MnFe5Ga2 (I4/mmm)

This crystal was derived from MnCo5Ga2 (I4/mmm) by replacing Co by Fe.

We optimised the atoms and lattice with plane-wave PBEsol in VASP, keeping the symmetry. We then ran r2SCAN-L (VASP) on the result.

Computing times, on virtual CPUs of a shared Intel Xeon server
Method | k-points | One run
PBEsol (VASP) | 9×9×9 | not given
r2SCAN-L (VASP) | 9×9×9 | not given
PBEsol+DMFT (w2dynamics) | 12×12×12 | 18 min on 8 CPUs
One run is the wall time to compute the 8-atom cell from scratch, at fixed geometry with those k-points, plus any analysis of its bands, orbitals and charges, which differs between methods. DMFT's k-points and times are for primitive cells, which can have fewer atoms, and one run covers its bands and all the iterations of its loop.

The formation energy's elemental references include antiferromagnetic fcc Mn. The anisotropy is the energy with the spins across an axis, as a mean over such directions, less that with them along it. Here that axis is the crystal's main axis of symmetry. It is the spin-orbit part alone, with no dipolar or shape energy, for a perfectly ordered crystal at 0 K, from the magnetic force theorem on a finer k-mesh than the one listed (in the first method, 16×16×16). In tests on 17 metals, PBEsol gave the measured sign for 16, but came within a factor of two for only 10. r2SCAN-L is an orbital-free form of r2SCAN, which takes the density's Laplacian in place of the kinetic energy density. The spins were started parallel, and another order may lie lower.

The crystal is tetragonal (I4/mmm). Its primitive cell in extended XYZ format, in Å:
8
Lattice="1.3357 -2.6466 -2.9646 -1.3357 2.6466 -2.9646 6.0188 -0.2832 0" pbc="T T T"
Mn 0 0 0
Fe 0 0 -2.965
Fe 4.246 0.482 -4.447
Fe 1.773 -0.766 -1.482
Fe 4.246 0.482 -1.482
Fe 1.773 -0.766 -4.447
Ga 2.341 1.181 -2.965
Ga 3.678 -1.464 -2.965

Property | Method and value
Formation energy (eV/atom) | PBEsol gives −0.054
Spin moment per atom (μB) | PBEsol gives 1.41, r2SCAN-L gives 1.58
Volume per atom (Å³) | PBEsol gives 11.53
Magnetocrystalline anisotropy (positive for an easy axis), in meV/atom | PBEsol gives −0.020

It has no band gap in PBEsol, and the states at the Fermi level are mainly Fe d. Dynamical mean-field theory (PBEsol+DMFT in w2dynamics; U = 6.6 eV and J = 0.82 eV on Fe d; U = 6 eV and J = 0.76 eV on Mn d) describes the paramagnet at 600 K. Such results depend on U and J. The paramagnet is a bad metal, in which d electrons of Mn and Fe scatter too strongly to form quasiparticles, so it has no mass enhancement. It has unscreened d moments of up to 2.5 μB.